Orthorhombic NaAgH2O2 from first principles

The starting structure is that of NaOH (Pbcm), with 1/2 of the Na replaced by Ag in one ordered arrangement.

We optimised the atoms and lattice with plane-wave PBEsol in VASP, keeping the symmetry. We then ran the hybrid HSE06@PBE (GPAW) and mBJ (VASP) on the result.

Computing times, on virtual CPUs of a shared server
Method | k-points | One run
PBEsol (VASP) | 4×4×8 | not given
mBJ (VASP) | 4×4×8 | not given
HSE06@PBE (GPAW) | 2×2×5 | 2.9 min on 2 CPUs
One run is the wall time to compute the 12-atom cell from scratch, at fixed geometry with those k-points, plus any analysis of its bands, orbitals and charges, which differs between methods.

A machine-learned potential finds that this structure, once disturbed, distorts and gains at least 19 meV per atom.

The crystal is orthorhombic (Pma2). Its primitive cell in JSON:
{"lattice_angstrom": [[0.0, -6.2387, 0.0], [0.0, 0.0, 6.6631], [-2.9357, 0.0, 0.0]], "species": ["H", "H", "H", "H", "O", "O", "O", "O", "Na", "Na", "Ag", "Ag"], "fractional": [[0.75, 0.2331, 0.5048], [0.25, 0.2531, 0.4189], [0.25, 0.7669, 0.5048], [0.75, 0.7469, 0.4189], [0.75, 0.2209, 0.1691], [0.25, 0.3333, 0.7004], [0.25, 0.7791, 0.1691], [0.75, 0.6667, 0.7004], [0.5, 0.5, 0.1429], [0.0, 0.5, 0.1429], [0.0, 0.0, 0.064], [0.5, 0.0, 0.064]]}

At 0 K, PBEsol finds a vibration that is very soft or unstable.

Band gap (eV): PBEsol gives 1.34, HSE06@PBE gives 2.73, mBJ gives 2.73
Formation energy (eV/atom): PBEsol gives −0.939
Volume per atom (Å³): PBEsol gives 10.17
Bulk modulus (GPa): PBEsol gives 35

In PBEsol the gap is nearly direct; the valence edge is mainly O p and Ag d. The machine-learned potential MACE-MPA-0 has no result, as it relaxes the crystal to another structure.